Relaxed structures: Sc3AlN4

Biaxial strain was applied to Sc3AlN4 in the (001) plane. Positive strain is tensile. Indices refer to the conventional cell of the ordered crystal (C2/m). On the cubic axes of the simpler crystal in which Sc and Al aren't told apart, (001) is of the type {311}. The atoms and the rest of the lattice relaxed, so that the only stress is the imposed one.

Sc3AlN4 (C2/m), -0.8% biaxial strain in the (001) plane, relaxed in PBEsol:
{"group": "C2/m", "cell": {"a": 10.154, "b": 3.068, "c": 5.397, "beta": 99.31}, "sites": [["Al", "2b", 0, 0.5, 0], ["N", "4i", 0.1175, 0, 0.8839], ["N", "4i", 0.1243, 0.5, 0.369], ["Sc", "2c", 0, 0, 0.5], ["Sc", "4i", 0.249, 0.5, 0.7529]]}

Sc3AlN4 (C2/m), -1.6% biaxial strain in the (001) plane, relaxed in PBEsol:
{"group": "C2/m", "cell": {"a": 10.072, "b": 3.043, "c": 5.421, "beta": 99.11}, "sites": [["Al", "2b", 0, 0.5, 0], ["N", "4i", 0.1171, 0, 0.8845], ["N", "4i", 0.1246, 0.5, 0.3697], ["Sc", "2c", 0, 0, 0.5], ["Sc", "4i", 0.2489, 0.5, 0.7533]]}

Sc3AlN4 (C2/m), -2.4% biaxial strain in the (001) plane, relaxed in PBEsol:
{"group": "C2/m", "cell": {"a": 9.99, "b": 3.018, "c": 5.446, "beta": 98.94}, "sites": [["Al", "2b", 0, 0.5, 0], ["N", "4i", 0.1168, 0, 0.8851], ["N", "4i", 0.1249, 0.5, 0.3704], ["Sc", "2c", 0, 0, 0.5], ["Sc", "4i", 0.2489, 0.5, 0.7538]]}

Sc3AlN4 (C2/m), -2.4% biaxial strain in the (001) plane, other dimensions held, relaxed in PBEsol:
{"group": "C2/m", "cell": {"a": 9.99, "b": 3.018, "c": 5.37, "beta": 99.33}, "sites": [["Al", "2b", 0, 0.5, 0], ["N", "4i", 0.1171, 0, 0.8844], ["N", "4i", 0.1244, 0.5, 0.3688], ["Sc", "2c", 0, 0, 0.5], ["Sc", "4i", 0.2486, 0.5, 0.7532]]}
